Mg2YNi (Cmcm)

The starting structure is a calculated one from the Open Quantum Materials Database.

How was it computed?
The geometry is from r2SCAN (our DFT code, 500 eV cutoff) under symmetry constraints. Single-point runs followed with the hybrid HSE06 (our DFT code). Values from PBEsol (our DFT code) and the machine-learned potential SevenNet-l3i5 follow a separate relaxation.

Computing times, on virtual CPUs of a shared AMD EPYC server
Method | k-points | One run
r2SCAN (our DFT code) | 11×11×5 | 98 s on 1 CPU
r2SCAN (VASP) | 11×11×5 | not given
PBEsol (our DFT code) | 11×11×5 | 65 s on 1 CPU
r2SCAN+rVV10 (our DFT code) | 11×11×5 | 1.8 min on 2 CPUs
TM (VASP) | 11×11×5 | not given
HSE06 (our DFT code) | 10×10×5 | 59 s on 12 CPUs
SevenNet-l3i5 | n/a | under 1 s on 1 CPU
One run is the wall time to compute the 8-atom cell from scratch, at fixed geometry with those k-points, plus any analysis of its bands, orbitals and charges, which differs between methods.

The properties listed below are for a state with no moment on Ni. HSE06 tends to make a metal's bands too wide and its moments too large, so a GGA is often nearer to measurement. The density of states is a broadened average over interpolated bands, and can be 20% or more from the value at the Fermi level itself.

What does the calculation predict?
Property | r2SCAN | HSE06 | PBEsol | SevenNet-l3i5
Formation energy (eV/atom) | −0.219 | n/a | −0.225 | −0.254
Volume per atom (Å³) | 20.65 | n/a | 20.15 | 20.64
Bulk modulus (GPa) | n/a | n/a | 62 | 64
Density of states at E_F (states/eV per atom) | 0.58 | 0.47 | 0.62 | n/a
Shear modulus (GPa) | n/a | n/a | 29 | 17
Debye temperature from elasticity (K) | n/a | n/a | 326 | 254
Highest phonon at Γ (cm⁻¹) | n/a | n/a | 279 | 235

It has no band gap in r2SCAN. It has none in HSE06 either.

What is known of its stability?
At 0 K, PBEsol finds no imaginary vibration at the zone centre.

Where are the atoms?
data_Mg2YNi
_symmetry_space_group_name_H-M 'Cmcm'
_symmetry_Int_Tables_number 63
_cell_length_a 4.043
_cell_length_b 9.948
_cell_length_c 8.217
_cell_angle_alpha 90
_cell_angle_beta 90
_cell_angle_gamma 90
loop_
_atom_site_label
_atom_site_fract_x
_atom_site_fract_y
_atom_site_fract_z
Mg1 0 0.6523 0.056
Ni1 0 0.2353 0.25
Y1 0 0.0608 0.75